Crystal record: Ge4Si5C3 (P3m1)

The starting structure is that of Si (Fd-3m), with 1/3 of the Si replaced by Ge and 1/4 of the Si replaced by C in one ordered arrangement.

How was it computed?
Structure relaxed by r2SCAN+D3(BJ) in the program VASP.

Computing times, on virtual CPUs of a shared server
Method | k-points | One run
r2SCAN+D3(BJ) (VASP) | 9×9×2 | not given
r2SCAN+D3(BJ) (GPAW) | 9×9×2 | 2.1 min on 8 CPUs
SCAN (GPAW) | 9×9×2 | 10 min on 2 CPUs
One run is the wall time to compute the 12-atom cell from scratch, at fixed geometry with those k-points, plus any analysis of its bands, orbitals and charges, which differs between methods.

A machine-learned potential finds that this structure, once disturbed, distorts and gains at least 317 meV per atom. The density of states is a broadened average over interpolated bands, and can be 20% or more from the value at the Fermi level itself. The orbitals' densities at the program's own Fermi level add up to more than the r2SCAN+D3(BJ) density of states. Two such values in three are over 10% too low, and some by half. The formation energy's elemental references include diamond-cubic C. The k-mesh alone can make changes of about 3% in the density of states, so its trend here is hardly resolved.

Where are the atoms?
The crystal is trigonal (P3m1). Its primitive cell in extended XYZ format, in Å:
12
Lattice="3.6402 0 0 -1.8201 3.1525 0 0 0 17.5722" pbc="T T T"
C 1.82 1.051 7.978
C 0 2.102 7.526
C 0 2.102 15.986
Si 1.82 1.051 1.409
Si 0 2.102 5.675
Si 0 0 10.723
Si 1.82 1.051 9.839
Si 0 0 13.038
Ge 0 0 2.33
Ge 0 0 4.739
Ge 0 2.102 13.994
Ge 1.82 1.051 16.59

What is known of its stability?
In r2SCAN+D3(BJ) it is unstable against its elements.

What does the calculation predict?
Formation energy (eV/atom): r2SCAN+D3(BJ) gives 0.744
Volume per atom (Å³): r2SCAN+D3(BJ) gives 16.80
Density of states within 0.4 eV of E_F (states/eV per atom): r2SCAN+D3(BJ) gives 0.12

It has no band gap in r2SCAN+D3(BJ). The tight-binding model GFN1-xTB has no result, as it failed a test of convergence.